Relaxed structures from a DFT study of interstitial Ti in BN (P63/mmc)

They can include metastable forms and reference structures, such as a clean host or a free molecule. Learned potentials proposed many of the starting structures, and made any amorphous part.

A periodic cell (B100N100Ti, charge +2, net moment 2 μB), relaxed in r2SCAN+rVV10:
201
Lattice="12.5026 0 0 6.2513 10.8276 0 0 0 13.0573" pbc="T T T"
Ti 0.001 0 0.001
N 6.252 0.723 1.636
B 5.008 1.448 1.647
B 7.497 1.448 1.647
N 5.003 2.888 1.625
N 7.502 2.888 1.625
B 3.758 3.612 1.647
B 6.252 3.609 1.623
B 8.746 3.612 1.646
N 3.753 5.052 1.636
N 6.252 5.052 1.625
N 8.752 5.052 1.636
B 5.003 5.767 1.647
B 7.501 5.767 1.646
N 12.503 7.218 1.648
N 3.752 0.722 1.682
N 8.752 0.722 1.683
B 2.525 1.457 1.723
B 9.979 1.457 1.722
N 2.502 2.888 1.682
N 10.003 2.888 1.682
B 11.246 3.621 1.72
B 13.761 3.621 1.721
N 11.252 5.054 1.661
N 13.755 5.054 1.661
B 10.001 5.773 1.651
B 12.503 5.777 1.663
B 15.006 5.773 1.652
N 5.002 7.218 1.683
N 7.503 7.218 1.681
N 10.003 7.216 1.661
N 15.003 7.216 1.661
B 6.252 7.912 1.722
B 8.76 7.928 1.72
B 11.255 7.939 1.663
B 13.752 7.939 1.663
B 16.247 7.928 1.721
N 11.255 9.384 1.661
N 13.752 9.384 1.661
B 10.017 10.106 1.721
B 12.503 10.108 1.652
B 14.99 10.106 1.721
N 1.245 0.718 1.79
N 11.26 0.718 1.789
N 12.504 2.901 1.797
N 6.252 9.391 1.789
N 8.765 9.377 1.797
N 16.242 9.377 1.798
B 12.504 1.487 1.905
B 7.54 10.084 1.904
B 17.467 10.084 1.903
B 1.253 0.723 4.939
B 3.753 0.722 4.925
B 6.252 0.721 4.914
B 8.75 0.722 4.925
B 11.25 0.723 4.939
N 2.5 1.443 4.922
N 5.001 1.443 4.91
N 7.502 1.443 4.91
N 10.002 1.443 4.922
N 12.503 1.444 4.923
B 2.502 2.889 4.925
B 5.002 2.888 4.91
B 7.501 2.888 4.91
B 10.002 2.889 4.925
B 12.503 2.892 4.933
N 3.751 3.609 4.91
N 6.252 3.609 4.902
N 8.752 3.609 4.91
N 11.252 3.61 4.923
N 13.753 3.61 4.923
B 3.75 5.053 4.914
B 6.252 5.053 4.91
B 8.753 5.053 4.914
B 11.253 5.055 4.921
B 13.753 5.055 4.921
N 5.001 5.775 4.91
N 7.502 5.775 4.91
N 10.002 5.775 4.913
N 12.503 5.775 4.914
N 15.003 5.775 4.913
B 5 7.217 4.924
B 7.503 7.217 4.924
B 10.004 7.218 4.921
B 12.503 7.218 4.916
B 15.002 7.218 4.921
N 6.251 7.941 4.921
N 8.752 7.94 4.923
N 11.253 7.94 4.914
N 13.753 7.94 4.914
N 16.253 7.94 4.923
B 6.252 9.381 4.939
B 8.756 9.382 4.933
B 11.254 9.383 4.921
B 13.752 9.383 4.921
B 16.25 9.382 4.933
N 7.502 10.106 4.923
N 10.003 10.105 4.923
N 12.503 10.105 4.913
N 15.003 10.105 4.923
N 17.504 10.106 4.923
N 1.25 0.722 8.135
N 3.751 0.722 8.135
N 6.251 0.722 8.145
N 8.751 0.722 8.134
N 11.252 0.722 8.135
B 2.504 1.446 8.125
B 5.002 1.445 8.137
B 7.5 1.445 8.137
B 9.998 1.446 8.125
B 12.502 1.446 8.119
N 2.501 2.888 8.135
N 5.001 2.888 8.144
N 7.501 2.888 8.144
N 10.002 2.888 8.135
N 12.503 2.887 8.137
B 3.752 3.61 8.137
B 6.251 3.609 8.142
B 8.75 3.61 8.137
B 11.251 3.611 8.134
B 13.754 3.611 8.134
N 3.751 5.053 8.145
N 6.251 5.053 8.144
N 8.751 5.053 8.145
N 11.252 5.053 8.149
N 13.753 5.053 8.149
B 5.001 5.773 8.137
B 7.501 5.773 8.137
B 10.001 5.774 8.144
B 12.502 5.775 8.148
B 15.003 5.774 8.143
N 5.001 7.218 8.134
N 7.502 7.218 8.134
N 10.002 7.218 8.148
N 15.003 7.218 8.148
B 6.251 7.936 8.125
B 8.752 7.938 8.133
B 11.252 7.94 8.148
B 13.752 7.94 8.147
B 16.252 7.938 8.133
N 6.251 9.384 8.135
N 8.751 9.384 8.136
N 11.252 9.384 8.148
N 13.753 9.384 8.148
N 16.254 9.384 8.136
B 7.504 10.104 8.119
B 10.004 10.106 8.134
B 12.502 10.106 8.144
B 15.001 10.106 8.133
B 17.501 10.104 8.119
N 12.502 7.218 8.156
B 1.287 0.744 11.155
B 11.214 0.743 11.154
B 6.251 9.341 11.154
B 3.764 0.722 11.337
B 8.737 0.722 11.337
N 12.502 1.436 11.27
N 2.512 1.451 11.26
N 9.989 1.45 11.261
B 2.507 2.9 11.337
B 9.995 2.9 11.338
B 12.502 2.915 11.336
B 4.993 7.206 11.337
B 7.508 7.206 11.338
N 6.251 7.926 11.261
B 8.775 9.37 11.336
B 16.229 9.37 11.335
N 7.495 10.109 11.269
N 17.509 10.109 11.268
B 6.251 0.719 11.406
N 5.002 1.443 11.397
N 7.499 1.443 11.397
B 5.002 2.889 11.395
B 7.499 2.888 11.395
N 3.751 3.611 11.397
N 6.251 3.609 11.41
N 8.751 3.611 11.397
N 11.252 3.61 11.377
N 13.752 3.61 11.376
B 3.748 5.054 11.406
B 6.251 5.051 11.395
B 8.754 5.054 11.407
B 11.253 5.06 11.412
B 13.751 5.06 11.411
N 4.999 5.773 11.397
N 7.502 5.773 11.397
N 10.002 5.775 11.422
N 12.502 5.775 11.433
N 15.001 5.775 11.422
B 10.008 7.216 11.412
B 12.502 7.218 11.435
B 14.996 7.216 11.411
N 8.751 7.94 11.377
N 11.252 7.94 11.433
N 13.752 7.94 11.432
N 16.252 7.94 11.376
B 11.258 9.379 11.411
B 13.747 9.379 11.411
N 10.002 10.106 11.376
N 12.502 10.104 11.422
N 15.002 10.105 11.376

A periodic cell (B100N100Ti, net moment 2 μB), relaxed in r2SCAN+rVV10 with forces of up to 0.13 eV/Å left:
201
Lattice="12.5026 0 0 6.2513 10.8276 0 0 0 13.0573" pbc="T T T"
Ti 0.004 0 0
N 6.252 0.723 1.633
B 5.002 1.443 1.64
B 7.501 1.445 1.64
N 5.001 2.886 1.62
N 7.502 2.887 1.62
B 3.75 3.607 1.632
B 6.251 3.608 1.613
B 8.753 3.607 1.631
N 3.753 5.05 1.626
N 6.252 5.052 1.616
N 8.751 5.05 1.625
B 5.002 5.774 1.632
B 7.501 5.773 1.632
B 10.001 5.774 1.639
B 12.503 5.777 1.648
B 15.006 5.775 1.64
N 12.503 7.219 1.643
B 12.504 10.107 1.645
N 3.753 0.718 1.684
N 8.75 0.719 1.685
B 2.511 1.446 1.713
B 9.993 1.446 1.712
B 12.503 1.468 1.739
N 2.498 2.887 1.665
N 10.005 2.886 1.664
N 12.504 2.915 1.746
B 11.257 3.619 1.685
B 13.749 3.62 1.686
N 11.251 5.06 1.651
N 13.756 5.061 1.652
N 5.001 7.218 1.673
N 7.503 7.218 1.672
N 10.005 7.215 1.656
N 15 7.217 1.656
B 6.252 7.933 1.702
B 8.759 7.935 1.705
B 11.255 7.938 1.653
B 13.751 7.939 1.652
B 16.247 7.935 1.705
N 11.259 9.381 1.658
N 13.749 9.382 1.658
B 10.012 10.1 1.711
B 14.995 10.101 1.711
N 1.257 0.716 1.827
N 11.247 0.716 1.828
N 6.252 9.383 1.825
N 8.772 9.372 1.796
N 16.235 9.372 1.795
B 7.531 10.095 1.864
B 17.475 10.096 1.864
B 1.25 0.722 4.941
B 3.751 0.722 4.92
B 6.251 0.722 4.909
B 8.752 0.722 4.92
B 11.253 0.722 4.941
N 2.5 1.444 4.924
N 5.001 1.444 4.909
N 7.501 1.444 4.908
N 10.002 1.444 4.924
N 12.503 1.444 4.942
B 2.501 2.888 4.916
B 5.001 2.888 4.904
B 7.502 2.888 4.904
B 10.002 2.888 4.915
B 12.503 2.887 4.925
N 3.751 3.609 4.906
N 6.251 3.609 4.9
N 8.752 3.609 4.906
N 11.252 3.609 4.917
N 13.753 3.609 4.917
B 3.751 5.053 4.907
B 6.252 5.053 4.905
B 8.752 5.053 4.907
B 11.252 5.053 4.91
B 13.753 5.053 4.91
N 5.001 5.774 4.909
N 7.502 5.774 4.909
N 10.002 5.775 4.908
N 12.503 5.774 4.907
N 15.003 5.775 4.908
B 5.001 7.218 4.922
B 7.502 7.218 4.922
B 10.002 7.218 4.915
B 12.503 7.218 4.908
B 15.003 7.218 4.915
N 6.251 7.94 4.93
N 8.752 7.94 4.926
N 11.252 7.94 4.911
N 13.753 7.94 4.911
N 16.254 7.94 4.926
B 6.251 9.384 4.947
B 8.752 9.383 4.935
B 11.252 9.384 4.915
B 13.753 9.384 4.915
B 16.253 9.383 4.935
N 7.502 10.105 4.947
N 10.002 10.106 4.925
N 12.503 10.105 4.911
N 15.003 10.106 4.926
N 17.503 10.105 4.947
N 1.25 0.722 8.11
N 3.751 0.722 8.132
N 6.251 0.722 8.146
N 8.751 0.722 8.132
N 11.252 0.722 8.11
B 2.501 1.444 8.122
B 5.001 1.444 8.142
B 7.501 1.444 8.142
B 10.002 1.444 8.122
B 12.502 1.444 8.11
N 2.5 2.888 8.131
N 5.001 2.888 8.146
N 7.502 2.888 8.146
N 10.002 2.888 8.131
N 12.502 2.887 8.127
B 3.75 3.609 8.143
B 6.251 3.609 8.149
B 8.752 3.609 8.143
B 11.252 3.61 8.135
B 13.753 3.61 8.135
N 3.751 5.053 8.149
N 6.251 5.053 8.15
N 8.752 5.053 8.149
N 11.252 5.053 8.149
N 13.753 5.053 8.148
B 5.001 5.775 8.148
B 7.501 5.775 8.148
N 5.001 7.218 8.14
N 7.502 7.218 8.14
B 6.251 7.94 8.133
B 8.751 7.94 8.142
B 16.253 7.94 8.141
N 6.251 9.384 8.115
N 8.752 9.384 8.133
N 11.252 9.384 8.149
N 13.752 9.384 8.149
N 16.253 9.384 8.133
B 7.501 10.105 8.116
B 10.002 10.106 8.138
B 12.502 10.106 8.148
B 15.003 10.105 8.137
B 17.504 10.105 8.116
B 10.002 5.775 8.15
B 12.502 5.775 8.152
B 15.003 5.775 8.15
N 10.002 7.218 8.151
N 12.502 7.218 8.157
N 15.003 7.218 8.151
B 11.252 7.94 8.153
B 13.753 7.94 8.153
B 1.278 0.731 11.193
B 11.223 0.733 11.193
N 12.502 1.445 11.232
N 7.507 10.111 11.23
N 17.496 10.112 11.229
B 3.759 0.726 11.347
B 8.742 0.728 11.346
N 2.519 1.456 11.262
N 9.982 1.455 11.261
N 6.25 7.913 11.312
B 6.25 9.36 11.318
B 8.76 9.381 11.345
B 16.243 9.382 11.344
B 6.25 0.721 11.412
N 5.004 1.445 11.399
N 7.495 1.446 11.399
B 2.506 2.893 11.352
B 5.003 2.889 11.405
B 7.499 2.889 11.405
B 9.995 2.893 11.352
B 12.502 2.895 11.355
N 3.753 3.611 11.402
N 6.25 3.609 11.414
N 8.748 3.612 11.401
N 11.25 3.61 11.385
N 13.753 3.609 11.384
B 3.748 5.053 11.417
B 6.251 5.051 11.409
B 8.753 5.054 11.418
B 11.252 5.054 11.425
B 13.752 5.054 11.425
N 4.998 5.766 11.405
N 7.503 5.767 11.407
N 10.003 5.777 11.432
N 12.502 5.776 11.441
N 15.001 5.777 11.431
B 5.005 7.208 11.371
B 7.496 7.209 11.372
B 10 7.221 11.426
B 12.503 7.219 11.444
B 15.004 7.221 11.425
N 8.748 7.941 11.393
N 11.252 7.94 11.437
N 13.753 7.942 11.437
N 16.256 7.941 11.392
B 11.253 9.383 11.417
B 13.752 9.384 11.417
N 10.004 10.108 11.373
N 12.502 10.105 11.425
N 15 10.11 11.373

A periodic cell (B100N100Ti, charge -1, net moment 1 μB), relaxed in r2SCAN+rVV10:
201
Lattice="12.5026 0 0 6.2513 10.8276 0 0 0 13.0573" pbc="T T T"
Ti 12.499 0.001 0
N 6.252 0.721 1.626
B 5 1.441 1.627
B 7.504 1.442 1.628
N 5.002 2.887 1.617
N 7.503 2.887 1.618
B 3.749 3.608 1.627
B 6.252 3.609 1.612
B 8.755 3.608 1.627
N 3.751 5.053 1.626
N 6.252 5.053 1.617
N 8.753 5.053 1.625
B 5.001 5.777 1.627
B 7.503 5.777 1.626
B 10.004 5.776 1.637
B 12.503 5.777 1.649
B 15.002 5.775 1.638
N 12.503 7.218 1.645
B 11.255 7.939 1.649
B 13.751 7.938 1.649
B 12.503 10.104 1.638
N 3.752 0.72 1.659
N 8.751 0.72 1.661
B 2.5 1.443 1.694
B 10.003 1.443 1.695
N 2.5 2.889 1.659
N 10.004 2.889 1.659
N 12.503 2.918 1.746
B 11.256 3.618 1.684
B 13.75 3.618 1.685
N 11.253 5.06 1.651
N 13.754 5.06 1.652
N 5 7.218 1.66
N 7.504 7.218 1.658
N 10.008 7.215 1.65
N 14.998 7.214 1.652
B 6.252 7.941 1.694
B 8.761 7.939 1.683
B 16.245 7.938 1.685
N 8.779 9.369 1.744
N 11.259 9.381 1.651
N 13.747 9.38 1.652
N 16.227 9.368 1.745
B 10.008 10.098 1.684
B 14.998 10.098 1.686
N 1.254 0.724 1.825
N 11.249 0.724 1.825
B 12.503 1.468 1.758
N 6.252 9.38 1.824
B 7.523 10.094 1.757
B 17.483 10.094 1.757
B 1.25 0.721 4.925
B 3.75 0.722 4.911
B 6.251 0.722 4.903
B 8.753 0.722 4.911
B 11.253 0.721 4.925
N 2.501 1.444 4.919
N 5.001 1.444 4.905
N 7.501 1.444 4.905
N 10.002 1.444 4.919
N 12.503 1.444 4.937
B 2.501 2.887 4.911
B 5.001 2.887 4.9
B 7.502 2.887 4.9
B 10.002 2.887 4.911
B 12.503 2.886 4.918
N 3.751 3.609 4.905
N 6.251 3.609 4.899
N 8.751 3.609 4.904
N 11.252 3.609 4.916
N 13.753 3.609 4.917
B 3.751 5.053 4.903
B 6.252 5.053 4.9
B 8.752 5.053 4.902
B 11.252 5.052 4.906
B 13.753 5.052 4.906
N 5.001 5.774 4.904
N 7.502 5.774 4.904
N 10.002 5.774 4.905
N 12.503 5.774 4.906
N 15.003 5.774 4.905
B 5.002 7.219 4.911
B 7.501 7.219 4.911
B 10.002 7.219 4.906
B 12.503 7.218 4.903
B 15.004 7.219 4.906
N 6.251 7.94 4.919
N 8.752 7.94 4.916
N 11.252 7.94 4.906
N 13.753 7.94 4.907
N 16.254 7.94 4.917
B 6.251 9.385 4.925
B 8.751 9.384 4.918
B 11.252 9.384 4.906
B 13.753 9.384 4.906
B 16.255 9.385 4.918
N 7.502 10.105 4.936
N 10.002 10.106 4.916
N 12.503 10.106 4.905
N 15.003 10.106 4.917
N 17.503 10.105 4.937
N 1.25 0.722 8.12
N 3.751 0.722 8.14
N 8.751 0.722 8.141
N 11.252 0.722 8.121
B 2.499 1.443 8.139
B 10.003 1.443 8.139
B 12.502 1.443 8.132
N 2.5 2.888 8.14
N 10.002 2.888 8.141
N 12.502 2.888 8.138
B 11.253 3.609 8.147
B 13.752 3.609 8.146
N 5 7.218 8.14
N 7.502 7.218 8.141
B 6.251 7.941 8.139
B 8.751 7.941 8.146
B 16.253 7.941 8.146
N 6.251 9.384 8.12
N 8.752 9.384 8.138
N 16.253 9.384 8.138
B 7.5 10.106 8.132
B 10.001 10.106 8.146
B 15.004 10.105 8.146
B 17.504 10.106 8.132
N 6.251 0.722 8.152
B 5 1.443 8.151
B 7.502 1.443 8.151
N 5.001 2.887 8.151
N 7.502 2.887 8.151
B 3.75 3.609 8.151
B 6.251 3.609 8.154
B 8.752 3.609 8.151
N 3.75 5.053 8.152
N 6.251 5.053 8.151
N 8.752 5.053 8.152
N 11.252 5.053 8.153
N 13.753 5.053 8.153
B 5.001 5.775 8.151
B 7.502 5.775 8.151
B 10.002 5.775 8.155
B 12.502 5.775 8.157
B 15.003 5.775 8.155
N 10.002 7.218 8.153
N 12.502 7.218 8.158
N 15.003 7.218 8.152
B 11.252 7.94 8.157
B 13.753 7.94 8.157
N 11.252 9.384 8.152
N 13.752 9.384 8.152
B 12.502 10.105 8.154
N 12.502 1.448 11.233
N 7.504 10.104 11.232
N 17.499 10.104 11.232
B 1.271 0.734 11.3
B 11.231 0.734 11.3
N 2.526 1.459 11.312
N 9.975 1.459 11.313
N 6.25 7.91 11.312
B 6.251 9.36 11.299
B 3.756 0.729 11.371
B 6.25 0.724 11.419
B 8.745 0.729 11.373
N 5.006 1.447 11.405
N 7.494 1.447 11.406
B 2.509 2.889 11.372
B 5.003 2.889 11.408
B 7.498 2.889 11.409
B 9.992 2.889 11.374
B 12.502 2.886 11.363
N 3.756 3.613 11.405
N 6.251 3.609 11.412
N 8.745 3.613 11.407
N 11.25 3.609 11.399
N 13.754 3.609 11.397
B 3.751 5.052 11.419
B 6.251 5.05 11.408
B 8.75 5.052 11.42
B 11.251 5.05 11.431
B 13.753 5.05 11.43
N 5 5.768 11.405
N 7.501 5.768 11.406
N 10.001 5.775 11.432
N 12.502 5.774 11.44
N 15.002 5.775 11.431
B 5.003 7.21 11.372
B 7.498 7.21 11.373
B 9.999 7.219 11.43
B 12.502 7.218 11.445
B 15.005 7.219 11.43
N 8.75 7.939 11.398
N 11.251 7.94 11.439
N 13.752 7.94 11.44
N 16.253 7.939 11.398
B 8.75 9.385 11.362
B 11.25 9.386 11.429
B 13.754 9.386 11.43
B 16.254 9.385 11.363
N 10.002 10.108 11.396
N 12.502 10.106 11.431
N 15.001 10.108 11.398

A periodic cell (B100N100Ti, charge +1, net moment 3 μB), relaxed in r2SCAN+rVV10:
201
Lattice="12.5026 0 0 6.2513 10.8276 0 0 0 13.0573" pbc="T T T"
Ti 0 0 0
N 6.252 0.722 1.635
B 5.004 1.445 1.646
B 7.5 1.445 1.646
N 5.002 2.887 1.626
N 7.503 2.887 1.625
B 3.755 3.61 1.646
B 6.252 3.609 1.621
B 8.75 3.61 1.645
N 3.753 5.052 1.635
N 6.252 5.053 1.625
N 8.752 5.052 1.634
B 5.003 5.771 1.646
B 7.502 5.771 1.645
B 10.002 5.773 1.648
B 15.005 5.773 1.649
N 12.504 7.218 1.645
B 12.503 10.107 1.648
N 3.751 0.721 1.69
N 8.753 0.721 1.69
B 2.515 1.451 1.737
B 9.99 1.451 1.736
N 2.501 2.887 1.69
N 10.004 2.887 1.689
B 11.25 3.618 1.723
B 13.757 3.618 1.724
N 11.252 5.054 1.66
N 13.755 5.054 1.661
B 12.504 5.776 1.659
N 5.002 7.218 1.69
N 7.503 7.219 1.689
N 10.004 7.216 1.66
N 15.003 7.216 1.661
B 6.252 7.924 1.736
B 8.759 7.932 1.723
B 11.255 7.939 1.658
B 13.752 7.939 1.659
B 16.248 7.932 1.723
N 11.255 9.383 1.66
N 13.752 9.383 1.661
B 10.012 10.104 1.723
B 14.994 10.104 1.723
N 1.248 0.719 1.84
N 11.257 0.719 1.84
N 12.504 2.904 1.809
N 6.252 9.387 1.839
N 8.767 9.375 1.808
N 16.24 9.375 1.808
B 12.503 1.477 1.901
B 7.532 10.088 1.9
B 17.475 10.088 1.9
B 3.752 0.722 4.926
B 6.252 0.721 4.912
B 8.751 0.722 4.926
N 2.501 1.444 4.931
N 5.001 1.443 4.91
N 7.502 1.443 4.91
N 10.002 1.444 4.931
N 12.503 1.444 4.947
B 2.501 2.889 4.926
B 5.002 2.887 4.908
B 7.502 2.887 4.908
B 10.002 2.889 4.926
B 12.503 2.89 4.94
N 3.751 3.609 4.91
N 6.252 3.609 4.902
N 8.752 3.609 4.91
N 11.252 3.61 4.928
N 13.753 3.61 4.928
B 3.751 5.053 4.912
B 6.252 5.053 4.908
B 8.752 5.053 4.912
B 11.253 5.054 4.919
B 13.753 5.054 4.919
N 5.001 5.775 4.91
N 7.502 5.775 4.91
N 10.002 5.775 4.912
N 12.503 5.775 4.913
N 15.003 5.775 4.912
B 5 7.217 4.926
B 7.503 7.217 4.926
B 10.003 7.218 4.919
B 12.503 7.218 4.913
B 15.002 7.218 4.919
N 6.251 7.94 4.931
N 8.752 7.94 4.928
N 11.253 7.94 4.913
N 13.753 7.94 4.913
N 16.253 7.94 4.928
B 8.754 9.383 4.939
B 11.253 9.383 4.919
B 13.752 9.383 4.919
B 16.251 9.383 4.939
N 7.502 10.105 4.947
N 10.003 10.105 4.928
N 12.503 10.105 4.912
N 15.003 10.105 4.928
N 17.503 10.105 4.947
B 1.252 0.723 4.953
B 11.252 0.722 4.952
B 6.252 9.383 4.952
N 1.25 0.722 8.11
N 3.751 0.722 8.129
N 6.251 0.722 8.145
N 8.751 0.722 8.129
N 11.252 0.722 8.11
B 2.502 1.445 8.118
B 5.002 1.444 8.138
B 7.501 1.444 8.138
B 10 1.445 8.118
B 12.502 1.445 8.105
N 2.501 2.888 8.129
N 5.001 2.888 8.144
N 7.501 2.888 8.144
N 10.002 2.888 8.129
N 12.503 2.888 8.126
B 3.752 3.61 8.138
B 6.251 3.609 8.144
B 8.751 3.61 8.138
B 11.251 3.61 8.131
B 13.754 3.61 8.131
N 3.751 5.053 8.145
N 6.251 5.053 8.144
N 8.752 5.053 8.145
N 11.252 5.053 8.147
N 13.753 5.053 8.147
B 5.001 5.774 8.138
B 7.501 5.774 8.138
B 10.002 5.775 8.145
B 12.502 5.775 8.149
B 15.003 5.775 8.145
N 5.001 7.218 8.129
N 7.502 7.218 8.129
N 10.002 7.218 8.147
N 15.003 7.218 8.147
B 6.251 7.938 8.117
B 8.752 7.939 8.131
B 11.252 7.94 8.149
B 13.752 7.94 8.149
B 16.253 7.939 8.13
N 6.251 9.384 8.11
N 8.752 9.384 8.126
N 11.252 9.384 8.147
N 13.753 9.384 8.147
N 16.253 9.384 8.126
B 7.503 10.105 8.105
B 10.003 10.106 8.131
B 12.502 10.106 8.145
B 15.002 10.106 8.131
B 17.502 10.105 8.104
N 12.502 7.219 8.156
B 1.279 0.739 11.157
B 11.223 0.739 11.157
N 12.502 1.44 11.217
N 2.514 1.453 11.248
N 9.987 1.453 11.249
N 6.251 7.924 11.248
B 6.251 9.351 11.156
N 7.497 10.108 11.217
N 17.507 10.108 11.217
B 3.76 0.724 11.334
B 8.742 0.724 11.334
B 2.506 2.896 11.334
B 9.995 2.896 11.334
B 12.502 2.903 11.321
B 4.997 7.21 11.334
B 7.504 7.21 11.334
B 8.764 9.377 11.321
B 16.24 9.377 11.32
B 6.251 0.721 11.409
N 5.003 1.444 11.396
N 7.499 1.444 11.397
B 5.002 2.889 11.399
B 7.5 2.889 11.399
N 3.751 3.612 11.396
N 6.251 3.61 11.412
N 8.75 3.612 11.397
N 11.252 3.609 11.368
N 13.752 3.609 11.367
B 3.749 5.054 11.408
B 6.251 5.052 11.398
B 8.752 5.054 11.409
B 11.252 5.057 11.412
B 13.752 5.057 11.411
N 4.999 5.773 11.396
N 7.502 5.773 11.397
N 10.002 5.776 11.423
N 12.502 5.775 11.432
N 15.001 5.776 11.422
B 10.005 7.218 11.412
B 12.502 7.219 11.437
B 14.999 7.218 11.411
N 8.751 7.941 11.368
N 11.252 7.941 11.432
N 13.752 7.941 11.431
N 16.253 7.941 11.367
B 11.254 9.382 11.411
B 13.75 9.383 11.411
N 10.001 10.107 11.367
N 12.502 10.105 11.422
N 15.003 10.107 11.367

A periodic cell (B48N48Ti, charge +3, net moment 1 μB), relaxed in HSE06:
97
Lattice="3.7508 -6.4965 6.5286 -7.5016 0 6.5286 -5.001 -8.662 0" pbc="T T T"
B -2.469 -7.202 1.641
N -2.5 -5.775 1.639
B -1.242 -5.056 1.624
N -1.248 -3.607 1.648
B 0.002 -2.921 1.647
N -6.24 -7.947 1.728
N -3.766 -7.948 1.68
B -3.741 -5.042 1.695
N -3.749 -3.61 1.675
B -2.505 -2.899 1.704
N -0.001 -1.425 1.687
N -5 -5.763 1.771
N -2.511 -1.449 1.786
B -3.701 -9.408 1.871
B -5.002 -7.166 1.876
B -1.298 -0.744 1.886
N 1.241 -5.045 4.738
B -3.761 -12.253 4.836
B -8.736 -7.94 4.848
B -0.021 -5.774 4.826
B -6.242 -3.623 4.84
N -5.002 -11.545 4.88
N -2.502 -11.549 4.88
B -7.497 -10.112 4.913
B -5.003 -10.102 4.91
B -2.503 -10.098 4.907
N -8.753 -9.382 4.894
N -6.253 -9.382 4.889
N -3.752 -9.382 4.89
N -1.253 -9.382 4.909
B -6.249 -7.938 4.909
B -3.75 -7.937 4.917
B -1.259 -7.94 4.898
N -7.5 -7.217 4.877
N -5 -7.217 4.896
N -2.501 -7.218 4.906
N 0 -7.216 4.862
B -7.501 -5.774 4.869
B -4.999 -5.774 4.911
B -2.505 -5.774 4.911
N -6.252 -5.053 4.881
N -3.752 -5.053 4.921
N -1.253 -5.053 4.884
B -3.744 -3.614 4.918
B -1.252 -3.609 4.898
N -5.002 -2.887 4.892
N -2.5 -2.888 4.92
B -4.969 -1.463 4.878
Ti 3.722 -6.5 6.524
N -6.251 -12.27 8.148
N -5 -10.104 8.141
B -6.247 -9.382 8.139
B -3.753 -9.383 8.15
N -6.251 -7.939 8.14
B -7.493 -7.216 8.136
B -5.002 -7.219 8.137
N -7.5 -5.773 8.13
B -6.25 -5.059 8.142
B -3.749 -5.053 8.147
B -3.782 -13.694 8.205
N -3.75 -12.271 8.187
B -7.499 -11.547 8.155
B -5.008 -11.542 8.152
B -2.51 -11.534 8.224
N -7.499 -10.104 8.159
N -2.501 -10.104 8.181
B -8.731 -9.381 8.203
B -1.252 -9.383 8.192
N -8.753 -7.94 8.158
N -3.752 -7.939 8.164
N -1.252 -7.94 8.191
B -2.503 -7.218 8.154
B -0.017 -7.217 8.232
N -5 -5.774 8.17
N -2.5 -5.774 8.17
N 0.001 -5.775 8.192
B -1.255 -5.046 8.158
N -6.252 -3.607 8.167
N -3.75 -3.61 8.171
B -4.992 -2.902 8.207
N -9.992 -10.11 8.289
B -7.455 -14.414 11.192
B -3.745 -7.991 11.172
B -5.049 -5.744 11.153
N -6.243 -13.709 11.297
B -5.011 -10.114 11.347
N -3.751 -9.392 11.279
N -4.989 -7.207 11.346
N -2.512 -7.212 11.35
N -8.754 -13.73 11.363
B -6.248 -12.257 11.36
B -8.755 -12.234 11.402
N -7.504 -11.549 11.403
N -5.004 -11.546 11.38
B -7.512 -10.1 11.412
N -6.253 -9.382 11.387
B -6.286 -7.956 11.382

A periodic cell (B48N48Ti, charge +2, net moment 2 μB), relaxed in HSE06:
97
Lattice="3.7508 -6.4965 6.5286 -7.5016 0 6.5286 -5.001 -8.662 0" pbc="T T T"
B -1.245 -5.054 1.644
B -2.477 -7.206 1.701
N -2.5 -5.775 1.675
B -3.744 -5.044 1.711
N -3.751 -3.609 1.674
N -1.249 -3.607 1.67
B -2.505 -2.896 1.708
B 0.001 -2.911 1.693
N -6.244 -7.943 1.761
N -3.757 -7.944 1.767
N -5.001 -5.762 1.774
N -2.512 -1.449 1.771
N 0.001 -1.434 1.761
B -3.712 -9.404 1.872
B -5 -7.176 1.876
B -1.286 -0.741 1.872
B -3.76 -12.259 4.844
B -8.74 -7.94 4.838
B -0.016 -5.773 4.836
N 1.237 -5.044 4.758
B -6.246 -3.619 4.833
B -4.981 -1.456 4.837
N -2.501 -11.55 4.875
N -5.003 -11.545 4.899
B -7.5 -10.109 4.915
B -5.002 -10.103 4.93
B -2.501 -10.101 4.915
N -8.754 -9.382 4.876
N -6.253 -9.383 4.919
N -3.75 -9.383 4.922
N -1.251 -9.383 4.916
B -6.25 -7.939 4.926
B -3.751 -7.938 4.939
B -1.256 -7.94 4.909
N -7.5 -7.217 4.887
N -5.001 -7.217 4.924
N -2.501 -7.218 4.925
N 0 -7.217 4.863
B -7.501 -5.774 4.874
B -5 -5.773 4.921
B -2.504 -5.775 4.923
N -6.252 -5.053 4.889
N -3.751 -5.051 4.927
N -1.254 -5.052 4.896
B -3.747 -3.611 4.913
B -1.253 -3.609 4.91
N -5.003 -2.885 4.872
N -2.501 -2.887 4.923
Ti 3.749 -6.495 6.527
N -6.251 -12.27 8.131
B -7.5 -11.548 8.144
B -5.005 -11.545 8.141
N -5.001 -10.105 8.127
B -6.249 -9.383 8.131
B -3.752 -9.383 8.133
N -6.252 -7.939 8.129
N -3.753 -7.939 8.13
B -7.497 -7.216 8.144
B -5.003 -7.217 8.115
B -2.503 -7.218 8.129
N -7.502 -5.774 8.137
N -5.002 -5.773 8.132
N -2.5 -5.774 8.135
B -6.252 -5.056 8.139
B -3.75 -5.053 8.124
B -1.253 -5.048 8.139
B -3.772 -13.701 8.217
N -3.751 -12.271 8.183
B -2.507 -11.538 8.221
N -7.499 -10.105 8.157
N -2.501 -10.104 8.165
B -8.737 -9.383 8.217
B -1.252 -9.383 8.181
N -8.752 -7.939 8.189
N -1.252 -7.939 8.167
B -0.012 -7.217 8.216
N 0.001 -5.774 8.179
N -6.252 -3.607 8.178
N -3.75 -3.61 8.154
B -4.994 -2.897 8.209
N -9.989 -10.112 8.295
B -7.467 -14.415 11.182
B -3.753 -7.98 11.177
B -5.041 -5.752 11.181
N -8.754 -13.722 11.292
N -6.241 -13.708 11.283
B -6.248 -12.261 11.346
B -5.008 -10.112 11.343
N -3.751 -9.395 11.28
N -4.996 -7.212 11.286
N -2.509 -7.213 11.293
B -8.754 -12.245 11.36
N -7.503 -11.549 11.383
N -5.003 -11.547 11.38
B -7.508 -10.102 11.409
N -6.253 -9.382 11.378
B -6.275 -7.951 11.351
